Relaxed structures: HfTiNbN3

In HfTiNbN3, every Nb atom was replaced by Ru, Ta or W. Each began in the structure of HfTiNbN3, and the atoms and the lattice relaxed within its symmetry.

HfTiNbN3 (I4mm), relaxed in SG4 (VASP):
{"group": "I4mm", "cell": {"a": 3.089, "c": 13.173}, "sites": [["Hf", "2a", 0, 0, 0.9983], ["N", "2a", 0, 0, 0.1663], ["N", "2a", 0, 0, 0.4982], ["N", "2a", 0, 0, 0.8364], ["Nb", "2a", 0, 0, 0.6755], ["Ti", "2a", 0, 0, 0.3254]]}

HfTiNbN3 (I4mm), relaxed in r2SCAN+SOC (our DFT code):
{"group": "I4mm", "cell": {"a": 3.107, "c": 13.37}, "sites": [["Hf", "2a", 0, 0, 0.997], ["N", "2a", 0, 0, 0.1642], ["N", "2a", 0, 0, 0.4992], ["N", "2a", 0, 0, 0.8378], ["Nb", "2a", 0, 0, 0.6784], ["Ti", "2a", 0, 0, 0.3235]]}

HfTiRuN3 (I4mm), relaxed in PBEsol (our DFT code):
{"group": "I4mm", "cell": {"a": 3.087, "c": 12.942}, "sites": [["Hf", "2a", 0, 0, 0.0074], ["N", "2a", 0, 0, 0.1707], ["N", "2a", 0, 0, 0.498], ["N", "2a", 0, 0, 0.834], ["Ru", "2a", 0, 0, 0.6711], ["Ti", "2a", 0, 0, 0.3188]]}

HfTiRuN3 (I4mm), relaxed in SG4 (VASP):
{"group": "I4mm", "cell": {"a": 3.082, "c": 12.908}, "sites": [["Hf", "2a", 0, 0, 0.0071], ["N", "2a", 0, 0, 0.1705], ["N", "2a", 0, 0, 0.498], ["N", "2a", 0, 0, 0.8343], ["Ru", "2a", 0, 0, 0.671], ["Ti", "2a", 0, 0, 0.3192]]}

HfTiRuN3 (I4mm), relaxed in r2SCAN+SOC (our DFT code):
{"group": "I4mm", "cell": {"a": 3.108, "c": 13.019}, "sites": [["Hf", "2a", 0, 0, 0.0074], ["N", "2a", 0, 0, 0.1705], ["N", "2a", 0, 0, 0.4981], ["N", "2a", 0, 0, 0.8347], ["Ru", "2a", 0, 0, 0.6714], ["Ti", "2a", 0, 0, 0.3179]]}

HfTiTaN3 (I4mm), relaxed in PBEsol (our DFT code):
{"group": "I4mm", "cell": {"a": 3.091, "c": 13.177}, "sites": [["Hf", "2a", 0, 0, 0.9957], ["N", "2a", 0, 0, 0.1665], ["N", "2a", 0, 0, 0.5003], ["N", "2a", 0, 0, 0.8342], ["Ta", "2a", 0, 0, 0.6755], ["Ti", "2a", 0, 0, 0.3279]]}

HfTiTaN3 (I4mm), relaxed in SG4 (VASP):
{"group": "I4mm", "cell": {"a": 3.089, "c": 13.159}, "sites": [["Hf", "2a", 0, 0, 0.996], ["N", "2a", 0, 0, 0.1662], ["N", "2a", 0, 0, 0.5001], ["N", "2a", 0, 0, 0.8345], ["Ta", "2a", 0, 0, 0.6752], ["Ti", "2a", 0, 0, 0.3279]]}

HfTiTaN3 (I4mm), relaxed in r2SCAN+SOC (our DFT code):
{"group": "I4mm", "cell": {"a": 3.1, "c": 13.373}, "sites": [["Hf", "2a", 0, 0, 0.994], ["N", "2a", 0, 0, 0.163], ["N", "2a", 0, 0, 0.5023], ["N", "2a", 0, 0, 0.8364], ["Ta", "2a", 0, 0, 0.6796], ["Ti", "2a", 0, 0, 0.3248]]}

HfTiWN3 (I4mm), unstable to distortion according to a learned potential, relaxed in PBEsol (our DFT code):
{"group": "I4mm", "cell": {"a": 3.072, "c": 13.167}, "sites": [["Hf", "2a", 0, 0, 0.9975], ["N", "2a", 0, 0, 0.1641], ["N", "2a", 0, 0, 0.5013], ["N", "2a", 0, 0, 0.8365], ["Ti", "2a", 0, 0, 0.3221], ["W", "2a", 0, 0, 0.6785]]}

HfTiWN3 (I4mm), unstable to distortion according to a learned potential, relaxed in SG4 (VASP):
{"group": "I4mm", "cell": {"a": 3.069, "c": 13.135}, "sites": [["Hf", "2a", 0, 0, 0.9979], ["N", "2a", 0, 0, 0.1641], ["N", "2a", 0, 0, 0.5008], ["N", "2a", 0, 0, 0.8367], ["Ti", "2a", 0, 0, 0.3226], ["W", "2a", 0, 0, 0.6779]]}

HfTiWN3 (I4mm), unstable to distortion according to a learned potential, relaxed in r2SCAN+SOC (our DFT code):
{"group": "I4mm", "cell": {"a": 3.08, "c": 13.38}, "sites": [["Hf", "2a", 0, 0, 0.9966], ["N", "2a", 0, 0, 0.1613], ["N", "2a", 0, 0, 0.5029], ["N", "2a", 0, 0, 0.8385], ["Ti", "2a", 0, 0, 0.3193], ["W", "2a", 0, 0, 0.6814]]}

HfTiRuN3 (I4mm), held on the lattice of HfTiNbN3, relaxed in r2SCAN (our DFT code):
{"group": "I4mm", "cell": {"a": 3.108, "c": 13.371}, "sites": [["Hf", "2a", 0, 0, 0.0089], ["N", "2a", 0, 0, 0.1694], ["N", "2a", 0, 0, 0.5007], ["N", "2a", 0, 0, 0.8344], ["Ru", "2a", 0, 0, 0.6725], ["Ti", "2a", 0, 0, 0.314]]}

HfTiRuN3 (I4mm), held on the lattice of HfTiNbN3, relaxed in PBEsol (our DFT code):
{"group": "I4mm", "cell": {"a": 3.094, "c": 13.199}, "sites": [["Hf", "2a", 0, 0, 0.0082], ["N", "2a", 0, 0, 0.1697], ["N", "2a", 0, 0, 0.5], ["N", "2a", 0, 0, 0.834], ["Ru", "2a", 0, 0, 0.6722], ["Ti", "2a", 0, 0, 0.3158]]}

HfTiRuN3 (I4mm), held on the lattice of HfTiNbN3, relaxed in SG4 (VASP):
{"group": "I4mm", "cell": {"a": 3.089, "c": 13.173}, "sites": [["Hf", "2a", 0, 0, 0.008], ["N", "2a", 0, 0, 0.1694], ["N", "2a", 0, 0, 0.4999], ["N", "2a", 0, 0, 0.8344], ["Ru", "2a", 0, 0, 0.6722], ["Ti", "2a", 0, 0, 0.3161]]}

HfTiRuN3 (I4mm), held on the lattice of HfTiNbN3, relaxed in r2SCAN+SOC (our DFT code):
{"group": "I4mm", "cell": {"a": 3.107, "c": 13.37}, "sites": [["Hf", "2a", 0, 0, 0.0089], ["N", "2a", 0, 0, 0.1694], ["N", "2a", 0, 0, 0.5008], ["N", "2a", 0, 0, 0.8345], ["Ru", "2a", 0, 0, 0.6725], ["Ti", "2a", 0, 0, 0.314]]}
